Relaxed structures: SrMg2Zn2In2

Films of SrMg2Zn2In2 with (11-20) faces were cut to different thicknesses. Each has the bulk's composition, and bare surfaces. Indices refer to the conventional cell of the ordered crystal (R-3m). The in-plane lattice was held at the bulk's, and all atoms relaxed.

SrMg2Zn2In2 (R-3m), relaxed in PBEsol:
{"group": "R-3m", "cell": {"a": 4.603, "c": 26.994}, "sites": [["In", "6c", 0, 0, 0.2506], ["Mg", "6c", 0, 0, 0.1363], ["Sr", "3a", 0, 0, 0], ["Zn", "6c", 0, 0, 0.4181]]}

The (11-20) surface of SrMg2Zn2In2 (R-3m), 4.6 Å film, relaxed in r2SCAN:
14
Lattice="9.5173 0.0245 0 -2.2704 7.688 0 0 0 15.3014" pbc="T T F"
Mg 4.73 2.589 6.257
Mg 2.517 5.124 6.257
Zn 6.039 0.047 6.505
Zn 1.208 7.666 6.505
In 1.819 2.185 6.564
In 5.428 5.528 6.564
Sr -1.135 3.844 6.899
Sr 0 0 8.402
In 6.563 1.684 8.737
In 0.684 6.029 8.737
Zn 2.343 3.822 8.796
Zn 4.904 3.891 8.796
Mg 3.653 1.28 9.044
Mg 3.594 6.433 9.044

The (11-20) surface of SrMg2Zn2In2 (R-3m), 4.6 Å film, relaxed in PBEsol:
14
Lattice="9.3821 -0.0003 0 -2.258 7.6461 0 0 0 15.3014" pbc="T T F"
Mg 4.681 2.558 6.229
Mg 2.443 5.088 6.229
Zn 5.97 0.032 6.522
In 1.776 2.166 6.544
In 5.348 5.48 6.544
Zn 1.154 7.614 6.522
Sr -1.129 3.823 6.921
Sr 0 0 8.381
In 6.477 1.657 8.758
Zn 2.283 3.791 8.78
Zn 4.841 3.855 8.78
In 0.647 5.989 8.758
Mg 3.572 1.265 9.072
Mg 3.552 6.381 9.072

The (11-20) surface of SrMg2Zn2In2 (R-3m), 6.9 Å film, relaxed in r2SCAN:
21
Lattice="9.5173 0.0245 0 -2.2704 7.688 0 0 0 17.6027" pbc="T T F"
Mg 4.736 2.656 6.257
Mg 2.511 5.056 6.257
Zn 6.04 0.204 6.441
Zn 1.207 7.509 6.441
In 1.798 2.058 6.536
In 5.449 5.654 6.536
Sr -1.135 3.844 6.673
Sr 0 0 8.801
Mg 3.683 1.239 8.801
In 6.592 1.808 8.801
Zn 2.297 3.669 8.801
Zn 4.949 4.044 8.801
In 0.655 5.905 8.801
Mg 3.564 6.474 8.801
Sr -1.135 3.844 10.929
In 1.798 2.058 11.066
In 5.449 5.654 11.066
Zn 6.04 0.204 11.161
Zn 1.207 7.509 11.161
Mg 4.736 2.656 11.346
Mg 2.511 5.056 11.346

The (11-20) surface of SrMg2Zn2In2 (R-3m), 6.9 Å film, relaxed in PBEsol:
21
Lattice="9.3821 -0.0003 0 -2.258 7.6461 0 0 0 17.6027" pbc="T T F"
Mg 4.676 2.633 6.242
Mg 2.448 5.012 6.242
Zn 5.97 0.195 6.46
In 1.748 2.034 6.549
In 5.376 5.612 6.549
Zn 1.154 7.451 6.46
Sr -1.129 3.823 6.71
Sr 0 0 8.801
Mg 3.627 1.228 8.801
In 6.518 1.773 8.801
Zn 2.243 3.649 8.801
Zn 4.881 3.997 8.801
In 0.606 5.873 8.801
Mg 3.497 6.417 8.801
Sr -1.129 3.823 10.893
Zn 5.97 0.195 11.143
In 1.748 2.034 11.053
In 5.376 5.612 11.053
Zn 1.154 7.451 11.143
Mg 4.676 2.633 11.361
Mg 2.448 5.012 11.361

The (11-20) surface of SrMg2Zn2In2 (R-3m), 9.2 Å film, relaxed in r2SCAN:
28
Lattice="9.5173 0.0245 0 -2.2704 7.688 0 0 0 19.9041" pbc="T T F"
Zn 6.035 0.131 6.436
In 1.78 2.03 6.396
Mg 4.69 2.7 6.432
Mg 2.556 5.012 6.432
In 5.466 5.682 6.396
Zn 1.212 7.582 6.436
Sr -1.135 3.844 6.576
Sr 0 0 8.717
In 6.579 1.842 8.663
In 0.668 5.871 8.663
Zn 1.599 3.297 8.791
Zn 5.648 4.415 8.791
Mg 3.525 1.16 8.894
Mg 3.722 6.553 8.894
Mg 4.857 2.709 11.011
Mg 2.39 5.004 11.011
Zn 6.783 0.571 11.114
Zn 0.464 7.141 11.114
In 1.803 2.027 11.241
Sr -1.135 3.844 11.187
In 5.444 5.686 11.241
Sr 0 0 13.328
Mg 3.692 1.168 13.472
In 6.602 1.838 13.508
Zn 2.347 3.738 13.468
Zn 4.9 3.975 13.468
In 0.645 5.874 13.508
Mg 3.555 6.544 13.472

The (11-20) surface of SrMg2Zn2In2 (R-3m), 9.2 Å film, relaxed in PBEsol:
28
Lattice="9.3821 -0.0003 0 -2.258 7.6461 0 0 0 19.9041" pbc="T T F"
Mg 4.621 2.653 6.302
Mg 2.503 4.993 6.302
Zn 5.966 0.173 6.432
Zn 1.158 7.473 6.432
In 1.693 1.975 6.463
In 5.431 5.671 6.463
Sr -1.129 3.823 6.655
In 6.528 1.826 8.724
In 0.596 5.82 8.724
Sr 0 0 8.818
Mg 3.576 1.15 8.814
Zn 2.148 3.507 8.758
Zn 4.976 4.139 8.758
Mg 3.548 6.496 8.814
Zn 6.105 0.315 11.146
Mg 4.677 2.673 11.09
Sr -1.129 3.823 11.086
Mg 2.447 4.973 11.09
Zn 1.019 7.33 11.146
In 1.725 1.997 11.181
In 5.399 5.649 11.181
Sr 0 0 13.249
In 6.56 1.848 13.441
In 0.564 5.798 13.441
Zn 2.287 3.65 13.472
Zn 4.837 3.996 13.472
Mg 3.632 1.17 13.602
Mg 3.492 6.476 13.602

The (11-20) surface of SrMg2Zn2In2 (R-3m), 11.5 Å film, relaxed in r2SCAN:
35
Lattice="9.5173 0.0245 0 -2.2704 7.688 0 0 0 22.2054" pbc="T T F"
Mg 4.699 2.666 6.316
Mg 2.548 5.047 6.316
Zn 6.032 0.158 6.437
In 1.772 2.03 6.44
In 5.475 5.682 6.44
Zn 1.215 7.555 6.437
Sr -1.135 3.844 6.591
Sr 0 0 8.697
In 6.612 1.878 8.7
Zn 2.189 3.524 8.749
Zn 5.058 4.188 8.749
In 0.635 5.834 8.7
Mg 3.647 1.155 8.853
Mg 3.6 6.557 8.853
Zn 6.522 0.486 11.103
In 1.745 1.979 11.103
Mg 4.779 2.764 11.103
Sr -1.135 3.844 11.103
Mg 2.468 4.948 11.103
In 5.502 5.733 11.103
Zn 0.725 7.226 11.103
Mg 3.647 1.155 13.353
Mg 3.6 6.557 13.353
Sr 0 0 13.509
In 6.612 1.878 13.505
Zn 2.189 3.524 13.457
Zn 5.058 4.188 13.457
In 0.635 5.834 13.505
Sr -1.135 3.844 15.615
Zn 6.032 0.158 15.769
In 1.772 2.03 15.765
In 5.475 5.682 15.765
Zn 1.215 7.555 15.769
Mg 4.699 2.666 15.889
Mg 2.548 5.047 15.889

The (11-20) surface of SrMg2Zn2In2 (R-3m), 11.5 Å film, relaxed in PBEsol:
35
Lattice="9.3821 -0.0003 0 -2.258 7.6461 0 0 0 22.2054" pbc="T T F"
Mg 4.633 2.644 6.316
Mg 2.491 5.002 6.316
Zn 5.961 0.161 6.46
In 1.713 1.994 6.469
In 5.411 5.652 6.469
Zn 1.163 7.485 6.46
Sr -1.129 3.823 6.608
Sr 0 0 8.737
In 6.539 1.87 8.702
In 0.585 5.775 8.702
Zn 2.173 3.501 8.758
Zn 4.951 4.145 8.758
Mg 3.586 1.122 8.875
Mg 3.539 6.524 8.875
Zn 6.538 0.506 11.103
In 1.687 1.969 11.103
Mg 4.722 2.725 11.103
Sr -1.129 3.823 11.103
Mg 2.402 4.921 11.103
In 5.437 5.677 11.103
Zn 0.586 7.14 11.103
Mg 3.586 1.122 13.331
Mg 3.539 6.524 13.331
Zn 2.173 3.501 13.448
Zn 4.951 4.145 13.448
Sr 0 0 13.468
In 6.539 1.87 13.503
In 0.585 5.775 13.503
Sr -1.129 3.823 15.598
Zn 5.961 0.161 15.746
In 1.713 1.994 15.736
In 5.411 5.652 15.736
Zn 1.163 7.485 15.746
Mg 4.633 2.644 15.89
Mg 2.491 5.002 15.89
